Relaxed structures from a DFT study of interstitial Fe in BN (F-43m)

They can include metastable forms, forms that only their symmetry keeps from distorting, and reference structures, such as a clean host or a free molecule. Many lattices were held, and may come from another functional.

A supercell with the defect (32 B, 1 Fe and 32 N atoms, charge +2), relaxed in r2SCAN:
65
Lattice="0 7.2267 0 -7.2267 0 0 0 0 7.2267" pbc="T T T"
B -1.828 1.801 0.028
B -5.413 5.394 0.022
B -3.586 7.186 0.032
B -5.205 1.785 0.256
N -2.715 0.895 0.93
N -0.896 2.702 0.895
N -4.458 2.767 0.945
N -6.326 4.51 0.904
N -2.712 4.51 0.905
N -4.52 6.313 0.909
N -6.229 0.974 1.017
N -0.946 6.264 0.96
B -7.221 1.835 1.827
B -3.574 1.804 1.848
B -5.419 3.64 1.824
B -1.804 3.61 1.803
B -7.224 5.397 1.822
B -3.612 5.413 1.813
B -5.397 7.203 1.84
B -1.825 7.225 1.833
N -4.494 0.904 2.724
N -0.905 0.905 2.703
N -6.316 2.737 2.714
N -2.704 2.712 2.712
N -4.515 4.521 2.712
N -0.906 4.518 2.703
N -6.324 6.32 2.709
N -2.712 6.321 2.714
B -3.589 0.004 3.602
B -5.38 1.839 3.586
B -1.823 1.804 3.59
B -3.607 3.62 3.611
B -7.224 3.655 3.573
B -5.424 5.409 3.588
B -1.814 5.418 3.606
B -0.023 7.219 3.587
N -6.317 0.933 4.442
N -2.71 0.904 4.513
N -4.507 2.716 4.519
N -0.961 2.752 4.457
N -6.325 4.531 4.493
N -2.715 4.519 4.514
N -4.486 6.292 4.485
N -0.91 6.326 4.506
B -7.205 2.063 5.204
B -5.314 7.12 5.313
B -3.588 1.829 5.412
B -5.397 3.647 5.396
B -1.834 3.631 5.418
B -3.603 5.395 5.423
B -0.033 5.393 5.379
B -1.841 7.203 5.396
N -6.395 2.824 6.228
N -2.704 2.711 6.325
N -4.514 4.516 6.324
N -0.931 4.521 6.315
N -6.354 6.249 6.317
N -2.725 6.3 6.324
N -1.018 0.809 6.394
Fe -6.362 0.941 6.361
N -4.443 0.897 6.353
B -3.591 3.629 7.224
B -0.028 3.634 7.221
B -1.849 5.38 7.223
B -0.257 7.011 7.204

A supercell with the defect (108 B, 1 Fe and 108 N atoms, charge +2), relaxed in r2SCAN:
217
Lattice="0 10.84 0 -10.84 0 0 0 0 10.84" pbc="T T T"
B -5.408 1.808 0.006
B -1.841 1.801 0.031
B -3.616 3.617 0.004
B -9.031 5.425 0
B -5.413 5.425 0.002
B -1.821 5.429 0
B -7.221 7.218 0.006
B -3.627 7.214 0.001
B -0.006 7.214 0.001
B -9.023 8.998 0.029
B -5.413 9.017 0.008
B -7.179 10.798 0.037
B -3.628 10.83 0.008
B -8.801 1.776 0.274
N -6.307 0.897 0.922
N -2.73 0.897 0.925
N -4.515 2.71 0.908
N -0.896 2.702 0.896
N -9.937 4.517 0.9
N -6.31 4.529 0.906
N -2.711 4.515 0.904
N -8.129 6.322 0.905
N -4.518 6.32 0.906
N -0.908 6.322 0.904
N -9.939 8.118 0.913
N -6.322 8.123 0.909
N -2.727 8.11 0.909
N -8.127 9.925 0.913
N -4.518 9.928 0.911
N -9.83 0.98 1.025
N -8.063 2.774 0.951
N -0.951 9.87 0.966
B -1.838 0.001 1.842
B -10.834 1.837 1.841
B -3.622 1.807 1.821
B -9.034 3.649 1.839
B -5.409 3.62 1.812
B -1.81 3.617 1.81
B -7.22 5.427 1.812
B -3.614 5.419 1.81
B -0.003 5.422 1.81
B -9.029 7.216 1.816
B -5.418 7.221 1.813
B -1.812 7.215 1.814
B -10.837 8.996 1.841
B -7.216 9.016 1.823
B -3.621 9.025 1.816
B -5.408 10.83 1.825
B -7.17 1.802 1.863
B -9.003 10.81 1.856
N -8.105 0.901 2.737
N -4.516 0.901 2.722
N -0.9 0.903 2.711
N -9.93 2.732 2.731
N -6.304 2.715 2.727
N -2.709 2.71 2.711
N -8.125 4.53 2.719
N -4.513 4.518 2.712
N -0.904 4.517 2.709
N -9.937 6.321 2.712
N -6.321 6.324 2.713
N -2.712 6.32 2.712
N -8.128 8.125 2.716
N -4.518 8.126 2.715
N -0.906 8.116 2.722
N -9.934 9.927 2.721
N -6.32 9.931 2.718
N -2.719 9.931 2.723
B -9.023 1.815 3.628
B -5.407 1.808 3.627
B -1.81 1.81 3.616
B -7.218 3.623 3.621
B -3.612 3.616 3.614
B 0 3.628 3.623
B -9.03 5.43 3.618
B -5.417 5.422 3.615
B -1.81 5.42 3.612
B -7.222 7.224 3.618
B -3.615 7.223 3.616
B -0.002 7.22 3.618
B -9.029 9.024 3.624
B -5.418 9.027 3.62
B -1.811 9.026 3.621
B -7.21 10.835 3.632
B -3.618 10.837 3.623
B 0 10.838 3.618
N -9.934 0.906 4.517
N -6.313 0.904 4.524
N -2.712 0.903 4.515
N -8.121 2.717 4.519
N -4.513 2.712 4.518
N -0.904 2.714 4.515
N -9.935 4.528 4.517
N -6.319 4.521 4.518
N -2.711 4.518 4.514
N -8.128 6.326 4.518
N -4.517 6.323 4.517
N -0.906 6.324 4.513
N -9.937 8.128 4.517
N -6.323 8.129 4.519
N -2.713 8.127 4.518
N -8.127 9.935 4.522
N -4.518 9.934 4.52
N -0.905 9.935 4.515
B -9.03 0 5.413
B -5.413 -0.001 5.419
B -7.21 1.815 5.413
B -3.618 1.809 5.413
B -0.001 1.813 5.408
B -9.024 3.631 5.408
B -5.415 3.619 5.418
B -1.814 3.618 5.409
B -7.221 5.426 5.418
B -3.616 5.422 5.417
B -0.001 5.433 5.407
B -9.032 7.225 5.413
B -5.419 7.226 5.419
B -1.813 7.224 5.415
B -7.223 9.03 5.418
B -3.618 9.029 5.418
B -0.006 9.027 5.411
B -1.816 10.836 5.409
N -8.117 0.909 6.314
N -4.517 0.903 6.322
N -0.912 0.905 6.312
N -9.931 2.727 6.307
N -6.317 2.715 6.322
N -2.722 2.712 6.31
N -8.124 4.525 6.32
N -4.518 4.52 6.321
N -0.909 4.533 6.304
N -9.938 6.33 6.313
N -6.322 6.326 6.323
N -2.715 6.324 6.319
N -8.13 8.126 6.318
N -4.519 8.129 6.323
N -0.908 8.128 6.317
N -9.939 9.936 6.32
N -6.318 9.937 6.32
N -2.715 9.934 6.318
B -7.196 0.008 7.2
B -8.992 1.843 7.18
B -5.411 1.813 7.221
B -1.841 1.803 7.19
B -7.21 3.629 7.216
B -3.621 3.618 7.22
B -10.835 3.669 7.171
B -9.028 5.438 7.211
B -5.418 5.424 7.222
B -1.816 5.428 7.218
B -7.223 7.224 7.223
B -3.62 7.224 7.221
B -0.008 7.219 7.21
B -9.042 9.006 7.196
B -5.418 9.03 7.223
B -1.823 9.023 7.21
B -3.624 10.835 7.217
B -0.029 10.83 7.192
N -9.933 0.936 8.053
N -6.32 0.906 8.13
N -2.721 0.901 8.12
N -8.119 2.719 8.127
N -4.515 2.711 8.129
N -0.967 2.757 8.063
N -9.935 4.543 8.105
N -6.318 4.522 8.128
N -2.724 4.526 8.125
N -8.128 6.328 8.127
N -4.52 6.324 8.128
N -0.911 6.325 8.122
N -9.942 8.12 8.117
N -6.32 8.124 8.13
N -2.718 8.126 8.125
N -8.097 9.904 8.097
N -4.522 9.933 8.128
N -0.913 9.933 8.119
B -10.812 2.078 8.804
B -8.928 10.734 8.926
B -7.192 1.836 9.023
B -3.619 1.807 9.032
B -5.409 3.623 9.03
B -1.842 3.645 9.034
B -9.005 3.662 9.004
B -7.217 5.43 9.029
B -3.623 5.425 9.03
B -0.008 5.434 9.024
B -9.034 7.219 9.03
B -5.419 7.219 9.032
B -1.825 7.214 9.024
B -7.2 9.003 9.042
B -3.632 9.017 9.028
B -0.037 8.986 8.991
B -5.413 10.836 9.034
B -1.856 10.81 9.004
N -10.014 2.831 9.83
N -4.517 0.9 9.94
N -6.312 2.719 9.939
N -2.711 2.707 9.937
N -8.12 4.527 9.934
N -4.515 4.518 9.937
N -0.925 4.537 9.93
N -9.94 6.323 9.934
N -6.322 6.323 9.937
N -2.722 6.323 9.935
N -8.13 8.126 9.939
N -4.523 8.12 9.938
N -0.921 8.113 9.931
N -9.97 9.859 9.933
N -6.314 9.924 9.942
N -2.737 9.912 9.935
N -1.025 0.798 10.012
Fe -9.978 0.946 9.981
N -8.052 0.899 9.971
B -7.189 3.648 10.837
B -0.031 3.648 10.834
B -1.862 8.977 10.835
B -0.272 10.609 10.809

A supercell with the defect (32 B, 1 Fe and 32 N atoms, charge +2), relaxed in HSE06 with r2SCAN's correction to the forces for the k-mesh:
65
Lattice="0 7.1949 0 -7.1949 0 0 0 0 7.1949" pbc="T T T"
B -1.821 1.799 0.025
B -0.025 3.621 0.006
B -5.385 5.373 0.021
B -1.834 5.361 0
B -0.226 7.014 0.032
B -3.573 7.164 0.027
B -5.239 1.85 0.198
N -2.706 0.893 0.922
N -0.898 2.693 0.897
N -4.443 2.751 0.945
N -6.299 4.492 0.906
N -2.702 4.49 0.904
N -4.501 6.289 0.905
N -6.242 0.949 0.992
N -0.949 6.233 0.963
B -3.566 1.798 1.83
B -0.006 1.824 1.819
B -5.394 3.625 1.818
B -1.798 3.596 1.798
B -7.192 5.374 1.82
B -3.595 5.392 1.804
B -5.375 7.179 1.824
B -1.821 7.194 1.826
N -4.48 0.899 2.706
N -0.907 0.9 2.696
N -6.291 2.718 2.7
N -2.694 2.699 2.702
N -4.496 4.499 2.701
N -0.903 4.496 2.697
N -6.297 6.291 2.699
N -2.702 6.291 2.704
B -3.572 0.004 3.581
B -5.359 1.829 3.566
B -1.816 1.796 3.576
B -7.19 3.634 3.562
B -3.589 3.604 3.594
B -5.397 5.383 3.572
B -1.803 5.394 3.593
B -0.021 7.186 3.571
N -6.294 0.926 4.419
N -0.952 2.742 4.447
N -2.697 0.898 4.494
N -4.489 2.702 4.498
N -6.296 4.503 4.48
N -2.7 4.496 4.497
N -4.458 6.255 4.458
N -0.904 6.296 4.493
B -7.187 2.026 5.193
B -5.266 7.081 5.29
B -3.571 1.818 5.383
B -5.367 3.631 5.372
B -1.822 3.616 5.398
B -3.579 5.371 5.399
B -0.026 5.37 5.364
B -1.828 7.171 5.378
N -6.328 2.791 6.248
Fe -6.331 0.914 6.31
N -4.429 0.889 6.31
N -2.695 2.698 6.299
N -4.491 4.496 6.298
N -0.92 4.496 6.293
N -6.317 6.218 6.292
N -2.71 6.273 6.299
N -1.004 0.817 6.361
B -3.573 3.615 7.193

A supercell with the defect (32 B, 1 Fe and 32 N atoms, charge +2), relaxed in HSE06 with r2SCAN's correction to the forces for the k-mesh:
65
Lattice="0 7.1949 0 -7.1949 0 0 0 0 7.1949" pbc="T T T"
B -1.82 1.802 0.025
B -0.025 3.62 0.001
B -5.385 5.372 0.02
B -0.226 7.007 0.013
B -3.57 7.161 0.028
B -5.207 1.813 0.226
N -2.702 0.893 0.922
N -0.896 2.693 0.896
N -4.441 2.754 0.946
N -6.298 4.492 0.904
N -2.701 4.491 0.903
N -4.5 6.287 0.905
N -6.228 0.952 1
N -0.946 6.238 0.957
B -1.818 0.001 1.824
B -3.562 1.798 1.834
B -0.001 1.826 1.82
B -5.395 3.625 1.818
B -1.797 3.597 1.797
B -7.192 5.375 1.816
B -3.594 5.392 1.803
B -5.372 7.175 1.829
N -4.478 0.899 2.709
N -0.904 0.9 2.695
N -6.291 2.719 2.702
N -2.694 2.7 2.701
N -4.496 4.499 2.701
N -0.903 4.498 2.694
N -6.297 6.29 2.699
N -2.701 6.293 2.702
B -3.572 0.004 3.582
B -5.361 1.829 3.57
B -1.816 1.797 3.574
B -7.192 3.635 3.562
B -3.591 3.604 3.594
B -5.398 5.382 3.572
B -1.803 5.395 3.591
B -0.02 7.186 3.572
N -6.291 0.921 4.424
N -0.957 2.743 4.441
N -2.699 0.899 4.494
N -4.491 2.702 4.5
N -6.297 4.506 4.478
N -2.702 4.497 4.496
N -4.459 6.256 4.459
N -0.905 6.296 4.491
B -0.013 2.026 5.207
B -5.281 7.082 5.281
B -3.572 1.821 5.385
B -5.374 3.629 5.372
B -1.824 3.618 5.395
B -3.582 5.372 5.398
B -0.028 5.37 5.361
B -1.829 7.173 5.374
N -6.35 2.797 6.228
Fe -6.321 0.924 6.321
N -4.424 0.893 6.319
N -2.695 2.701 6.298
N -4.494 4.496 6.297
N -0.922 4.499 6.291
N -6.319 6.221 6.291
N -2.709 6.275 6.297
N -1 0.83 6.35
B -3.574 3.617 7.192
B -1.834 5.362 7.192

A supercell with the defect (32 B, 1 Fe and 32 N atoms, charge +2), relaxed in PBEsol with r2SCAN's correction to the forces for the k-mesh:
65
Lattice="0 7.2134 0 -7.2134 0 0 0 0 7.2134" pbc="T T T"
B -1.823 1.801 0.027
B -5.402 5.386 0.021
B -3.578 7.173 0.032
B -5.186 1.774 0.258
N -2.71 0.893 0.929
N -0.896 2.697 0.896
N -4.449 2.767 0.946
N -6.315 4.501 0.904
N -2.707 4.502 0.906
N -4.512 6.3 0.91
N -6.217 0.971 1.018
N -0.946 6.251 0.964
B -1.819 -0.001 1.83
B -7.208 1.831 1.824
B -3.568 1.802 1.842
B -5.408 3.634 1.82
B -1.8 3.605 1.8
B -7.209 5.387 1.821
B -3.603 5.404 1.81
B -5.386 7.188 1.837
N -4.488 0.901 2.72
N -0.904 0.903 2.701
N -6.305 2.729 2.712
N -2.701 2.707 2.707
N -4.508 4.511 2.709
N -0.906 4.508 2.701
N -6.314 6.306 2.708
N -2.709 6.308 2.711
B -3.583 0.004 3.595
B -5.37 1.836 3.58
B -1.821 1.801 3.582
B -7.211 3.646 3.569
B -3.6 3.614 3.604
B -5.412 5.399 3.583
B -1.81 5.408 3.599
B -0.021 7.206 3.582
N -6.306 0.929 4.439
N -0.967 2.747 4.448
N -2.708 0.902 4.506
N -4.5 2.71 4.513
N -6.314 4.52 4.488
N -2.711 4.51 4.508
N -4.476 6.277 4.476
N -0.91 6.313 4.5
B -7.192 2.057 5.194
B -5.307 7.108 5.304
B -3.582 1.826 5.403
B -5.385 3.64 5.387
B -1.83 3.625 5.407
B -3.595 5.388 5.412
B -0.032 5.384 5.369
B -1.836 7.192 5.383
N -6.388 2.817 6.216
N -4.436 0.894 6.344
N -2.701 2.706 6.316
N -4.506 4.508 6.314
N -0.929 4.512 6.305
N -6.342 6.239 6.306
N -2.719 6.289 6.313
N -1.015 0.81 6.382
Fe -6.349 0.942 6.354
B -3.583 3.626 7.21
B -0.027 3.628 7.209
B -1.841 5.374 7.211
B -0.253 6.997 7.186
